Relaxed structures: MgSiO3

In MgSiO3, every Si atom was replaced by Ge or Sn. Each began in the structure of MgSiO3, and the atoms and the lattice relaxed within its symmetry.

MgSiO3 (R32), relaxed in MS0 (VASP):
{"group": "R32", "cell": {"a": 4.843, "c": 12.789}, "sites": [["Mg", "6c", 0, 0, 0.3936], ["O", "9d", 0, 0.7263, 0], ["O", "9e", 0, 0.3478, 0.5], ["Si", "6c", 0, 0, 0.0983]]}

MgGeO3 (R32), relaxed in MS0 (VASP):
{"group": "R32", "cell": {"a": 4.99, "c": 13.347}, "sites": [["Ge", "6c", 0, 0, 0.0995], ["Mg", "6c", 0, 0, 0.3937], ["O", "9d", 0, 0.7167, 0], ["O", "9e", 0, 0.3292, 0.5]]}

MgSnO3 (R32), relaxed in LDA (Quantum ESPRESSO):
{"group": "R32", "cell": {"a": 5.204, "c": 14.052}, "sites": [["Mg", "6c", 0, 0, 0.3932], ["O", "9d", 0, 0.7027, 0], ["O", "9e", 0, 0.3018, 0.5], ["Sn", "6c", 0, 0, 0.1025]]}

MgSnO3 (R32), relaxed in MS0 (VASP):
{"group": "R32", "cell": {"a": 5.246, "c": 14.199}, "sites": [["Mg", "6c", 0, 0, 0.3937], ["O", "9d", 0, 0.7031, 0], ["O", "9e", 0, 0.304, 0.5], ["Sn", "6c", 0, 0, 0.1016]]}

MgGeO3 (R32), held on the lattice of MgSiO3, relaxed in LDA (Quantum ESPRESSO):
{"group": "R32", "cell": {"a": 4.809, "c": 12.687}, "sites": [["Ge", "6c", 0, 0, 0.1012], ["Mg", "6c", 0, 0, 0.3941], ["O", "9d", 0, 0.7117, 0], ["O", "9e", 0, 0.3226, 0.5]]}

MgGeO3 (R32), held on the lattice of MgSiO3, relaxed in MS0 (VASP):
{"group": "R32", "cell": {"a": 4.843, "c": 12.789}, "sites": [["Ge", "6c", 0, 0, 0.1015], ["Mg", "6c", 0, 0, 0.3938], ["O", "9d", 0, 0.7138, 0], ["O", "9e", 0, 0.3252, 0.5]]}
